Relaxed structures: TaNbCTe

Superlattices of TaNbCTe and TaNbCS were built with (010) interfaces. Each has n planes of Te and then n of S, and n was varied. Indices refer to the conventional cell of the ordered crystal (Imm2). Each stands free: its atoms and lattice relaxed, so the two kinds of layer share one in-plane lattice. The two pure crystals are given unstrained, in the same structure.

Ta2Nb2C2TeS (Pmm2), 3 + 3 superlattice, relaxed in PBE (VASP):
{"group": "Pmm2", "cell": {"a": 3.132, "b": 9.877, "c": 11.596}, "sites": [["C", "1a", 0, 0, 0.5852], ["C", "1d", 0.5, 0.5, 0.0777], ["C", "2g", 0, 0.3279, 0.5887], ["C", "2h", 0.5, 0.162, 0.0772], ["Nb", "1b", 0, 0.5, 0.2145], ["Nb", "1c", 0.5, 0, 0.7392], ["Nb", "2g", 0, 0.153, 0.2244], ["Nb", "2h", 0.5, 0.3164, 0.7322], ["S", "1c", 0.5, 0, 0.3342], ["S", "2g", 0, 0.1603, 0.8362], ["Ta", "1a", 0, 0, 0.0084], ["Ta", "1d", 0.5, 0.5, 0.5347], ["Ta", "2g", 0, 0.3217, 0.0169], ["Ta", "2h", 0.5, 0.1581, 0.5242], ["Te", "1b", 0, 0.5, 0.8368], ["Te", "2h", 0.5, 0.3304, 0.3387]]}

TaNbCS (Imm2), relaxed in PBE (VASP):
{"group": "Imm2", "cell": {"a": 3.06, "b": 3.181, "c": 11.085}, "sites": [["C", "2b", 0, 0.5, 0.4175], ["Nb", "2a", 0, 0, 0.7635], ["S", "2a", 0, 0, 0.1643], ["Ta", "2b", 0, 0.5, 0.9867]]}
